Relaxed structures: In3PAsSb

Films of In3PAsSb with (11-20) faces were cut to different thicknesses. Each has the bulk's composition, and bare surfaces. Indices refer to the conventional cell of the ordered crystal (P3m1). The in-plane lattice was held at the bulk's, and all atoms relaxed.

The (11-20) surface of In3PAsSb (P3m1), 4.4 Å film, relaxed in PBEsol (VASP):
12
Lattice="10.7051 0 0 0 7.5449 0 0 0 15.1783" pbc="T T F"
Sb 6.997 6.121 5.994
As 10.612 3.526 6.244
P 3.39 1.096 6.439
In 1.056 1.432 7.333
In 8.229 3.934 7.269
In 4.507 6.524 7.253
In 1.056 5.205 7.845
In 8.229 0.162 7.909
In 4.507 2.752 7.925
P 3.39 4.869 8.739
As 10.612 7.299 8.934
Sb 6.997 2.349 9.185

The (11-20) surface of In3PAsSb (P3m1), 6.5 Å film, relaxed in PBEsol (VASP):
18
Lattice="10.7051 0 0 0 7.5449 0 0 0 17.3566" pbc="T T F"
Sb 7.112 6.385 6.049
As 0.146 3.802 6.279
P 3.493 1.226 6.42
In 8.292 3.964 6.806
In 1.043 1.436 6.953
In 4.446 6.483 6.96
In 4.146 2.33 8.678
Sb 6.991 2.331 8.678
In 0.827 4.805 8.678
P 3.424 4.857 8.678
In 7.916 7.209 8.678
As 10.596 7.326 8.678
In 1.043 1.436 10.404
In 4.446 6.483 10.397
In 8.292 3.964 10.551
P 3.493 1.226 10.937
As 0.146 3.802 11.078
Sb 7.112 6.385 11.308

The (11-20) surface of In3PAsSb (P3m1), 8.7 Å film, relaxed in PBEsol (VASP):
24
Lattice="10.7051 0 0 0 7.5449 0 0 0 19.5349" pbc="T T F"
Sb 7.064 6.345 5.924
As 0.128 3.778 6.254
P 3.526 1.233 6.48
In 8.303 4.035 6.903
In 1.103 1.494 7.108
In 4.504 6.522 7.129
In 8.037 7.366 8.382
In 0.855 4.901 8.542
In 4.223 2.428 8.625
Sb 7.046 2.409 8.776
P 3.425 4.907 8.769
As 10.662 7.397 8.771
P 3.425 1.134 10.766
As 10.662 3.624 10.764
Sb 7.046 6.181 10.759
In 4.223 6.2 10.91
In 0.855 1.128 10.993
In 8.037 3.593 11.153
In 4.504 2.749 12.406
In 1.103 5.266 12.427
In 8.303 0.263 12.632
P 3.526 5.006 13.055
As 0.128 0.006 13.281
Sb 7.064 2.573 13.611
